Au6AgAl2 (Fmmm)

Au6AgAl2 was derived from Pd6CuAl2 (Fmmm) by replacing Cu by Ag, then replacing Pd by Au.

Method
Structure relaxed by PBEsol in our DFT code. Relaxed separately: the hybrid HSE06 (our DFT code) and the machine-learned potential PET-OMat-S.

Computing times, on virtual CPUs of a shared AMD EPYC server
Method | k-points | One run
PBEsol (our DFT code) | 9×9×9 | 84 s on 1 CPU
r2SCAN (VASP) | 9×9×9 | not given
MS-B86bl (VASP) | 9×9×9 | not given
HSE12s (our DFT code) | 9×9×9 | 71 s on 16 CPUs
HSE06 (our DFT code) | 9×9×9 | 57 s on 16 CPUs
PET-OMat-S | n/a | under 1 s on 1 CPU
One run is the wall time to compute the 9-atom cell from scratch, at fixed geometry with those k-points, plus any analysis of its bands, orbitals and charges, which differs between methods.

HSE06 tends to make a metal's bands too wide and its moments too large, so a GGA is often nearer to measurement. The density of states is a broadened average over interpolated bands, and can be 20% or more from the value at the Fermi level itself.

Structure
The crystal is orthorhombic (Fmmm). Its primitive cell in extended XYZ format, in Å:
9
Lattice="4.4553 0 0 -2.2277 -4.9824 0 -2.2277 0 -6.6828" pbc="T T T"
Al 2.228 0 -2.014
Al 0 0 -4.669
Ag 0 0 0
Au 2.228 -1.694 0
Au 0 -3.289 0
Au 0 -3.51 -4.306
Au 0 -1.473 -2.377
Au 2.228 -1.473 -4.306
Au -2.228 -3.51 -2.377

Properties
Property | PBEsol | HSE06 | PET-OMat-S
Formation energy (eV/atom) | −0.240 | −0.224 | −0.230
Volume per atom (Å³) | 16.48 | 16.91 | 17.28
Density of states at E_F (states/eV per atom) | 0.26 | 0.23 | n/a

It has no band gap in PBEsol. It has none in HSE12s or HSE06 either. The force field EAM has no result, as it relaxes the parent to another structure.

Stability
At 0 K, PET-OMat-S finds a vibration that is very soft or unstable.